Relaxed structures: V

In pure V, one V atom in 32 was replaced by Na or Sn. All runs used one cell of 32 atoms, in which the atoms and the lattice relaxed.

Na substituting for V in V (Im-3m), 1 in 32, relaxed in r2SCAN:
{"group": "Fm-3m", "cell": {"a": 12.0}, "sites": [["Na", "4a", 0, 0, 0], ["V", "4b", 0, 0, 0.5], ["V", "8c", 0.25, 0.25, 0.25], ["V", "24d", 0, 0.25, 0.25], ["V", "24e", 0, 0, 0.2547], ["V", "32f", 0.124, 0.124, 0.376], ["V", "32f", 0.1316, 0.1316, 0.1316]]}

Na substituting for V in V (Im-3m), 1 in 32, relaxed in PBEsol:
{"group": "Fm-3m", "cell": {"a": 11.903}, "sites": [["Na", "4a", 0, 0, 0], ["V", "4b", 0, 0, 0.5], ["V", "8c", 0.25, 0.25, 0.25], ["V", "24d", 0, 0.25, 0.25], ["V", "24e", 0, 0, 0.2542], ["V", "32f", 0.1239, 0.1239, 0.3761], ["V", "32f", 0.1315, 0.1315, 0.1315]]}

Sn substituting for V in V (Im-3m), 1 in 32, relaxed in r2SCAN:
{"group": "Fm-3m", "cell": {"a": 11.998}, "sites": [["Sn", "4a", 0, 0, 0], ["V", "4b", 0, 0, 0.5], ["V", "8c", 0.25, 0.25, 0.25], ["V", "24d", 0, 0.25, 0.25], ["V", "24e", 0, 0, 0.2516], ["V", "32f", 0.1238, 0.1238, 0.3762], ["V", "32f", 0.1314, 0.1314, 0.1314]]}

Sn substituting for V in V (Im-3m), 1 in 32, relaxed in PBEsol:
{"group": "Fm-3m", "cell": {"a": 11.903}, "sites": [["Sn", "4a", 0, 0, 0], ["V", "4b", 0, 0, 0.5], ["V", "8c", 0.25, 0.25, 0.25], ["V", "24d", 0, 0.25, 0.25], ["V", "24e", 0, 0, 0.2515], ["V", "32f", 0.1238, 0.1238, 0.3762], ["V", "32f", 0.1312, 0.1312, 0.1312]]}
